Relaxed structures: CSi7

One point defect at a time was put into CSi7: Si vacancy (site 2 of 4); C vacancy; Si-on-C antisite. The perfect cell has 32 atoms. Its lattice was held, and the atoms relaxed.

A neutral Si vacancy (site 2 of 4) in CSi7 (P-4m2), 32-atom cell, relaxed in r2SCAN (VASP):
{"group": "I-4m2", "cell": {"a": 7.297, "c": 20.858}, "sites": [["C", "2c", 0, 0.5, 0.25], ["C", "2d", 0, 0.5, 0.75], ["C", "4e", 0, 0, 0.2507], ["Si", "2b", 0, 0, 0.5], ["Si", "4f", 0, 0.5, 0.001], ["Si", "8i", 0, 0.2383, 0.9351], ["Si", "8i", 0, 0.2493, 0.4317], ["Si", "8i", 0, 0.2499, 0.2027], ["Si", "8i", 0, 0.2524, 0.7023], ["Si", "16j", 0.2458, 0.2491, 0.8663]]}

A neutral Si vacancy (site 2 of 4) in CSi7 (P-4m2), 32-atom cell, relaxed in PBEsol (Quantum ESPRESSO):
{"group": "I-4m2", "cell": {"a": 7.278, "c": 20.808}, "sites": [["C", "2c", 0, 0.5, 0.25], ["C", "2d", 0, 0.5, 0.75], ["C", "4e", 0, 0, 0.2531], ["Si", "2b", 0, 0, 0.5], ["Si", "4f", 0, 0.5, 0.5052], ["Si", "8i", 0, 0.1988, 0.9393], ["Si", "8i", 0, 0.2505, 0.205], ["Si", "8i", 0, 0.2539, 0.7017], ["Si", "8i", 0, 0.256, 0.4313], ["Si", "16j", 0.2399, 0.2458, 0.867]]}

A neutral C vacancy in CSi7 (P-4m2), 32-atom cell, relaxed in r2SCAN (VASP):
{"group": "F222", "cell": {"a": 10.319, "b": 10.319, "c": 20.858}, "sites": [["C", "4d", 0.25, 0.25, 0.75], ["C", "8g", 0, 0, 0.2535], ["Si", "4a", 0, 0, 0], ["Si", "4b", 0, 0, 0.5], ["Si", "8h", 0.25, 0.25, 0.5007], ["Si", "16k", 0.0162, 0.25, 0.6328], ["Si", "16k", 0.0983, 0.1356, 0.2101], ["Si", "16k", 0.1212, 0.1313, 0.4313], ["Si", "16k", 0.1332, 0.1146, 0.9318], ["Si", "16k", 0.1345, 0.1195, 0.7007], ["Si", "16k", 0.2427, 0.0221, 0.1401]]}

A neutral Si-on-C antisite in CSi7 (P-4m2), 32-atom cell, relaxed in r2SCAN (VASP):
{"group": "I-4m2", "cell": {"a": 7.297, "c": 20.858}, "sites": [["C", "2b", 0, 0, 0.5], ["C", "4f", 0, 0.5, 0.501], ["Si", "2a", 0, 0, 0], ["Si", "2c", 0, 0.5, 0.25], ["Si", "2d", 0, 0.5, 0.75], ["Si", "4e", 0, 0, 0.2436], ["Si", "8i", 0, 0.2409, 0.6869], ["Si", "8i", 0, 0.2463, 0.4531], ["Si", "8i", 0, 0.254, 0.18], ["Si", "8i", 0, 0.283, 0.9457], ["Si", "16j", 0.2423, 0.2436, 0.6172]]}
